Relaxed structures: Ba2In2O5

One point defect at a time was put into Ba2In2O5: O vacancy (site 1 of 3); In vacancy (4-fold site); In vacancy (6-fold site). The perfect cell has 36 atoms. Its lattice was held, and the atoms relaxed.

A neutral O vacancy (site 1 of 3) in Ba2In2O5 (Ima2), 36-atom cell, relaxed in PBEsol:
35
Lattice="0 6.1355 -5.9552 0 -6.1355 -5.9552 -8.2648 3.0677 -2.9776" pbc="T T T"
Ba -6.425 3.185 -12.007
In -4.132 0.378 -11.881
O -8.093 1.504 -10.543
O -0.172 1.504 -10.543
O -4.132 0.768 -9.846
O -6.009 -2.662 -9.253
O -2.256 -2.662 -9.253
O -5.959 3.348 -9.06
O -2.306 3.348 -9.06
Ba -6.369 5.999 -9.083
Ba -6.485 -0.095 -9.046
Ba -1.78 -0.095 -9.046
In -4.132 2.462 -8.58
O -8.083 7.685 -7.587
O -8.21 1.562 -7.537
O -0.054 1.562 -7.537
O -4.132 -3.915 -6.916
O -5.988 -0.342 -6.257
O -2.276 -0.342 -6.257
O -5.993 5.739 -6.281
O -2.272 5.739 -6.281
In -4.132 0.63 -6.174
Ba -1.84 -2.95 -6.052
In -8.261 -0.01 -6.088
In -0.004 -0.01 -6.088
Ba -6.572 3.194 -6.054
Ba -1.692 3.194 -6.054
In -8.261 6.143 -6.103
O -8.096 1.497 -4.571
O -0.168 1.497 -4.571
O -4.132 0.943 -4.076
Ba -1.895 -0.136 -3.127
In -4.132 2.724 -2.995
O -0.181 1.55 -1.632
In -0.004 0.008 -0.148

A neutral In vacancy (4-fold site) in Ba2In2O5 (Ima2), 36-atom cell, spin-polarized, relaxed in PBEsol:
35
Lattice="0 6.1355 -5.9552 0 -6.1355 -5.9552 -8.2648 3.0677 -2.9776" pbc="T T T"
In -4.132 0.401 -12.026
Ba -6.391 3.099 -12.035
O -8.179 1.497 -10.581
O -4.132 0.804 -10.013
O -5.993 -2.64 -9.208
O -2.272 -2.64 -9.208
Ba -6.353 -0.009 -9.166
Ba -1.911 -0.009 -9.166
O -6.349 3.337 -9.15
O -1.916 3.337 -9.15
Ba -6.514 5.984 -8.969
O -8.191 1.552 -7.605
O -0.074 1.552 -7.605
O -8.124 7.705 -7.613
O -4.132 -3.903 -7.06
O -5.916 -0.341 -6.352
O -2.349 -0.341 -6.352
O -6.068 5.822 -6.314
O -2.197 5.822 -6.314
Ba -6.432 3.244 -6.198
Ba -1.833 3.244 -6.198
Ba -1.874 -3.036 -6.08
In -8.061 -0.015 -6.143
In -0.204 -0.015 -6.143
In -4.132 0.416 -5.674
O -4.132 2.478 -5.536
O -0.086 -4.638 -4.626
O -7.944 1.542 -4.637
O -0.321 1.542 -4.637
O -4.132 0.442 -3.578
In -4.132 2.577 -3.253
In -8.134 3.094 -3.157
In -0.131 3.094 -3.157
Ba -1.751 -0.152 -3.013
O -0.141 1.569 -1.657

A neutral In vacancy (6-fold site) in Ba2In2O5 (Ima2), 36-atom cell, spin-polarized, relaxed in PBEsol:
35
Lattice="0 6.1355 -5.9552 0 -6.1355 -5.9552 -8.2648 3.0677 -2.9776" pbc="T T T"
Ba -6.497 3.265 -12.037
In -4.203 0.39 -11.881
O -0.156 1.379 -10.572
O -8.051 1.462 -10.548
O -4.22 0.734 -9.807
O -2.229 -2.659 -9.262
O -2.558 3.558 -9.324
Ba -6.487 6.055 -9.256
O -5.947 -2.697 -9.2
O -6.093 3.456 -9.233
Ba -1.814 -0.084 -9.075
In -8.26 3.065 -9.082
In -4.273 2.625 -8.92
Ba -6.509 -0.117 -8.773
O -8.085 1.687 -7.585
O -8.089 7.663 -7.604
O -0.199 1.447 -7.546
O -4.133 2.251 -6.856
O -4.107 -3.837 -6.773
O -6.027 5.742 -6.406
O -2.172 -0.397 -6.263
Ba -1.76 3.2 -6.267
O -5.728 -0.493 -6.231
O -2.316 5.778 -6.234
Ba -6.457 3.164 -6.052
In -8.257 6.135 -6.111
Ba -1.768 -2.996 -5.858
In -3.987 0.418 -5.866
O -8.108 1.638 -4.55
O -0.238 1.554 -4.612
O -4.079 0.834 -3.819
Ba -1.756 -0.223 -3.082
In -4.068 2.692 -2.874
O -0.134 1.592 -1.596
In -0.002 0.008 -0.145
